Crystal record: Li4Cu2PAs (Amm2)

This crystal was built from Na4Cu2PAs (Amm2; itself made from Na2CuAs by substitution) by replacing Na by Li.

GPAW relaxed the cell in PBEsol, with GPAW's PBE PAW data sets, plane waves to 550 eV, Gaussian smearing of 0.1 eV. A copy was also relaxed with the machine-learned potential PET-MAD-S 1.6.

Computing times, on virtual CPUs of a shared server
Method | k-points | One run
PBEsol (GPAW) | 7×7×7 | 96 s on 2 CPUs
PET-MAD-S 1.6 | n/a | under 1 s on 1 CPU
One run is the wall time to compute the 8-atom cell from scratch, at fixed geometry with those k-points, plus any analysis of its bands, orbitals and charges, which differs between methods.

The density of states is a broadened average over interpolated bands, and can be 20% or more from the value at the Fermi level itself. The formation energy's elemental references include orthorhombic P.

Orthorhombic, Amm2 (No. 38), with a = 4.869 Å, b = 7.571 Å, c = 6.512 Å
Li 4d (0, 0.324, 0.348), 4e (1/2, 0.179, 0.146)
P 2b (1/2, 0, 0.793)
Cu 4c (0.250, 0, 0.508)
As 2a (0, 0, 0.204)

Property | PBEsol | PET-MAD-S 1.6
Formation energy (eV/atom) | −0.504 | −0.586
Volume per atom (Å³) | 15.00 | 15.16
Bulk modulus (GPa) | n/a | 44
Density of states within 0.4 eV of E_F (states/eV per atom) | 0.07 | n/a

It has no band gap in PBEsol.

At 0 K, PET-MAD-S 1.6 finds no imaginary vibration in a supercell of 64 atoms.